Computed properties of V5Ni (P63/mmc)

V5Ni was derived from Ti5Ni (P63/mmc) by replacing Ti by Ta, then replacing Ta by V.

Method
The geometry is from PBEsol (VASP, 500 eV cutoff) under symmetry constraints. Values from the machine-learned potential MACE-MPA-0 follow a separate relaxation.

Computing times, on virtual CPUs of a shared Intel Xeon server
Method | k-points | One run
PBEsol (VASP) | 7×7×4 | 2.5 min on 2 CPUs
OFR2 (VASP) | 7×7×4 | 96 s on 6 CPUs
MACE-MPA-0 | n/a | under 1 s on 1 CPU
One run is the wall time to compute the 12-atom cell from scratch, at fixed geometry with those k-points, plus any analysis of its bands, orbitals and charges, which differs between methods.

The properties listed below are for a state with no moment on Ni. Optical values are for the mean permittivity over polarisations, from direct transitions, broadened by 0.1 eV or more, and lack excitons, local fields and phonons. They have a k-mesh of their own (10×10×6), which can leave them a few per cent off. Free electrons have Gaussian fillings of 0.2 eV here, and an assumed damping of 0.1 eV. In tests on known metals, the reflectance of orange or red light was typically 5 points off, but up to 30 in coloured ones such as copper and gold. In tests on known crystals, the index and extinction at 193 nm were typically 0.1 off, and at times 0.6. The density of states is a broadened average over interpolated bands, and can be 20% or more from the value at the Fermi level itself.

Structure
The crystal is hexagonal (P63/mmc). Its primitive cell in POSCAR format:
V5Ni
1.0
4.732 0 0
-2.366 4.098 0
0 0 7.9315
V Ni
10 2
Direct
0.3333 0.6667 0.0553
0.6667 0.3333 0.9447
0.6667 0.3333 0.5553
0.3333 0.6667 0.4447
0.8286 0.6573 0.25
0.1714 0.3427 0.75
0.1714 0.8286 0.75
0.8286 0.1714 0.25
0.3427 0.1714 0.25
0.6573 0.8286 0.75
0 0 0
0 0 0.5

Properties
Formation energy (eV/atom): PBEsol gives 0.013, MACE-MPA-0 gives 0.062
Volume per atom (Å³): PBEsol gives 12.82, MACE-MPA-0 gives 13.34
Reflectance at 589 nm (%): PBEsol gives 62.6
Refractive index at 589 nm: PBEsol gives 3.70
Extinction coefficient at 193 nm: PBEsol gives 2.48
Bulk modulus (GPa): MACE-MPA-0 gives 134
Density of states within 0.4 eV of E_F (states/eV per atom): PBEsol gives 1.19

It has no band gap in PBEsol, and the states at the Fermi level are mainly V d.

Stability
At 0 K, MACE-MPA-0 finds no imaginary vibration in a supercell of 48 atoms.